Relaxed structures: BaFeO3

Hydrostatic pressure was applied to BaFeO3. The atoms and the lattice relaxed at each pressure.

BaFeO3 (Pm-3m), spin-polarized, relaxed in PBEsol+U (VASP):
{"group": "Pm-3m", "cell": {"a": 3.941}, "sites": [["Ba", "1a", 0, 0, 0], ["Fe", "1b", 0.5, 0.5, 0.5], ["O", "3c", 0, 0.5, 0.5]]}

BaFeO3 (Pm-3m), spin-polarized, relaxed in OFR2 (VASP):
{"group": "Pm-3m", "cell": {"a": 3.897}, "sites": [["Ba", "1a", 0, 0, 0], ["Fe", "1b", 0.5, 0.5, 0.5], ["O", "3c", 0, 0.5, 0.5]]}

BaFeO3 (Pm-3m), spin-polarized, relaxed in rSCAN (VASP):
{"group": "Pm-3m", "cell": {"a": 3.934}, "sites": [["Ba", "1a", 0, 0, 0], ["Fe", "1b", 0.5, 0.5, 0.5], ["O", "3c", 0, 0.5, 0.5]]}

BaFeO3 (Pm-3m), spin-polarized, relaxed in WC (SIESTA):
{"group": "Pm-3m", "cell": {"a": 3.9}, "sites": [["Ba", "1a", 0, 0, 0], ["Fe", "1b", 0.5, 0.5, 0.5], ["O", "3c", 0, 0.5, 0.5]]}

BaFeO3 (Pm-3m), at 1.5 GPa, spin-polarized, relaxed in r2SCAN (our DFT code):
{"group": "Pm-3m", "cell": {"a": 3.927}, "sites": [["Ba", "1a", 0, 0, 0], ["Fe", "1b", 0.5, 0.5, 0.5], ["O", "3c", 0, 0.5, 0.5]]}

BaFeO3 (Pm-3m), at 1.5 GPa, spin-polarized, relaxed in PBEsol (our DFT code):
{"group": "Pm-3m", "cell": {"a": 3.873}, "sites": [["Ba", "1a", 0, 0, 0], ["Fe", "1b", 0.5, 0.5, 0.5], ["O", "3c", 0, 0.5, 0.5]]}

BaFeO3 (Pm-3m), at 1.5 GPa, spin-polarized, relaxed in OFR2 (VASP):
{"group": "Pm-3m", "cell": {"a": 3.885}, "sites": [["Ba", "1a", 0, 0, 0], ["Fe", "1b", 0.5, 0.5, 0.5], ["O", "3c", 0, 0.5, 0.5]]}

BaFeO3 (Pm-3m), at 1.5 GPa, spin-polarized, relaxed in rSCAN (VASP):
{"group": "Pm-3m", "cell": {"a": 3.922}, "sites": [["Ba", "1a", 0, 0, 0], ["Fe", "1b", 0.5, 0.5, 0.5], ["O", "3c", 0, 0.5, 0.5]]}

BaFeO3 (Pm-3m), at 1.5 GPa, spin-polarized, relaxed in HSE06 (our DFT code):
{"group": "Pm-3m", "cell": {"a": 3.928}, "sites": [["Ba", "1a", 0, 0, 0], ["Fe", "1b", 0.5, 0.5, 0.5], ["O", "3c", 0, 0.5, 0.5]]}

BaFeO3 (Pm-3m), at 1.5 GPa, spin-polarized, relaxed in WC (SIESTA):
{"group": "Pm-3m", "cell": {"a": 3.889}, "sites": [["Ba", "1a", 0, 0, 0], ["Fe", "1b", 0.5, 0.5, 0.5], ["O", "3c", 0, 0.5, 0.5]]}

BaFeO3 (Pm-3m), at 3 GPa, spin-polarized, relaxed in r2SCAN (our DFT code):
{"group": "Pm-3m", "cell": {"a": 3.916}, "sites": [["Ba", "1a", 0, 0, 0], ["Fe", "1b", 0.5, 0.5, 0.5], ["O", "3c", 0, 0.5, 0.5]]}

BaFeO3 (Pm-3m), at 3 GPa, spin-polarized, relaxed in PBEsol (our DFT code):
{"group": "Pm-3m", "cell": {"a": 3.862}, "sites": [["Ba", "1a", 0, 0, 0], ["Fe", "1b", 0.5, 0.5, 0.5], ["O", "3c", 0, 0.5, 0.5]]}

BaFeO3 (Pm-3m), at 3 GPa, spin-polarized, relaxed in OFR2 (VASP):
{"group": "Pm-3m", "cell": {"a": 3.874}, "sites": [["Ba", "1a", 0, 0, 0], ["Fe", "1b", 0.5, 0.5, 0.5], ["O", "3c", 0, 0.5, 0.5]]}

BaFeO3 (Pm-3m), at 3 GPa, spin-polarized, relaxed in rSCAN (VASP):
{"group": "Pm-3m", "cell": {"a": 3.911}, "sites": [["Ba", "1a", 0, 0, 0], ["Fe", "1b", 0.5, 0.5, 0.5], ["O", "3c", 0, 0.5, 0.5]]}

BaFeO3 (Pm-3m), at 3 GPa, spin-polarized, relaxed in HSE06 (our DFT code):
{"group": "Pm-3m", "cell": {"a": 3.916}, "sites": [["Ba", "1a", 0, 0, 0], ["Fe", "1b", 0.5, 0.5, 0.5], ["O", "3c", 0, 0.5, 0.5]]}

BaFeO3 (Pm-3m), at 3 GPa, spin-polarized, relaxed in WC (SIESTA):
{"group": "Pm-3m", "cell": {"a": 3.878}, "sites": [["Ba", "1a", 0, 0, 0], ["Fe", "1b", 0.5, 0.5, 0.5], ["O", "3c", 0, 0.5, 0.5]]}

BaFeO3 (Pm-3m), at 6 GPa, spin-polarized, relaxed in r2SCAN (our DFT code):
{"group": "Pm-3m", "cell": {"a": 3.894}, "sites": [["Ba", "1a", 0, 0, 0], ["Fe", "1b", 0.5, 0.5, 0.5], ["O", "3c", 0, 0.5, 0.5]]}

BaFeO3 (Pm-3m), at 6 GPa, spin-polarized, relaxed in PBEsol (our DFT code):
{"group": "Pm-3m", "cell": {"a": 3.842}, "sites": [["Ba", "1a", 0, 0, 0], ["Fe", "1b", 0.5, 0.5, 0.5], ["O", "3c", 0, 0.5, 0.5]]}

BaFeO3 (Pm-3m), at 6 GPa, spin-polarized, relaxed in PBEsol+U (VASP):
{"group": "Pm-3m", "cell": {"a": 3.891}, "sites": [["Ba", "1a", 0, 0, 0], ["Fe", "1b", 0.5, 0.5, 0.5], ["O", "3c", 0, 0.5, 0.5]]}

BaFeO3 (Pm-3m), at 6 GPa, spin-polarized, relaxed in OFR2 (VASP):
{"group": "Pm-3m", "cell": {"a": 3.854}, "sites": [["Ba", "1a", 0, 0, 0], ["Fe", "1b", 0.5, 0.5, 0.5], ["O", "3c", 0, 0.5, 0.5]]}

BaFeO3 (Pm-3m), at 6 GPa, spin-polarized, relaxed in rSCAN (VASP):
{"group": "Pm-3m", "cell": {"a": 3.889}, "sites": [["Ba", "1a", 0, 0, 0], ["Fe", "1b", 0.5, 0.5, 0.5], ["O", "3c", 0, 0.5, 0.5]]}

BaFeO3 (Pm-3m), at 6 GPa, spin-polarized, relaxed in HSE06 (our DFT code):
{"group": "Pm-3m", "cell": {"a": 3.893}, "sites": [["Ba", "1a", 0, 0, 0], ["Fe", "1b", 0.5, 0.5, 0.5], ["O", "3c", 0, 0.5, 0.5]]}

BaFeO3 (Pm-3m), at 6 GPa, spin-polarized, relaxed in WC (SIESTA):
{"group": "Pm-3m", "cell": {"a": 3.857}, "sites": [["Ba", "1a", 0, 0, 0], ["Fe", "1b", 0.5, 0.5, 0.5], ["O", "3c", 0, 0.5, 0.5]]}
